Relaxed structures: SnGeSb2

Films of SnGeSb2 with (11-20) faces were cut to different thicknesses. Each has the bulk's composition, and bare surfaces. Indices refer to the conventional cell of the ordered crystal (R3m). The in-plane lattice was held at the bulk's, and all atoms relaxed.

SnGeSb2 (R3m), relaxed in PBEsol (GPAW):
{"group": "R3m", "cell": {"a": 4.837, "c": 18.434}, "sites": [["Ge", "3a", 0, 0, 0.0248], ["Sb", "3a", 0, 0, 0.3468], ["Sb", "3a", 0, 0, 0.878], ["Sn", "3a", 0, 0, 0.5004]]}

The (11-20) surface of SnGeSb2 (R3m), 4.8 Å film, relaxed in PBEsol (GPAW):
8
Lattice="8.3038 0.0027 0 -2.671 6.1987 0 0 0 15.4229" pbc="T T F"
Sb 4.409 2.73 6.136
Sb 1.178 0.16 6.532
Ge 1.853 2.979 7.182
Sn -1.067 3.432 7.57
Sn 4.42 0.334 7.853
Ge 4.67 6.08 8.241
Sb 3.995 3.26 8.891
Sb -1.079 5.828 9.287

The (11-20) surface of SnGeSb2 (R3m), 7.3 Å film, relaxed in PBEsol (GPAW):
12
Lattice="8.3038 0.0027 0 -2.671 6.1987 0 0 0 17.8459" pbc="T T F"
Sb 4.603 1.299 6.445
Sn 6.49 3.576 6.406
Sb 0.387 1.61 6.522
Ge 2.612 2.574 7.619
Sn 4.286 0.006 8.923
Ge 0.131 0.507 8.923
Sb 3.95 4.606 8.923
Sb -0.825 4.672 8.923
Ge 2.612 2.574 10.227
Sb 0.387 1.61 11.324
Sb 4.603 1.299 11.401
Sn 6.49 3.576 11.44

The (11-20) surface of SnGeSb2 (R3m), 9.7 Å film, relaxed in PBEsol (GPAW):
16
Lattice="8.3038 0.0027 0 -2.671 6.1987 0 0 0 20.2688" pbc="T T F"
Sb 4.54 1.53 6.351
Sb 0.432 1.333 6.471
Sn 6.71 3.433 6.475
Ge 2.483 2.369 7.842
Sn 4.165 0.205 8.839
Ge -0.087 0.432 8.929
Sb -0.881 4.721 8.982
Sb 3.689 4.582 9.053
Sb 0.872 1.481 11.216
Sb 4.606 1.623 11.287
Ge 2.729 3.533 11.34
Sn -1.323 3.303 11.43
Ge 5.3 5.47 12.427
Sn 3.894 0.332 13.793
Sb 3.248 4.434 13.798
Sb -0.948 4.628 13.918
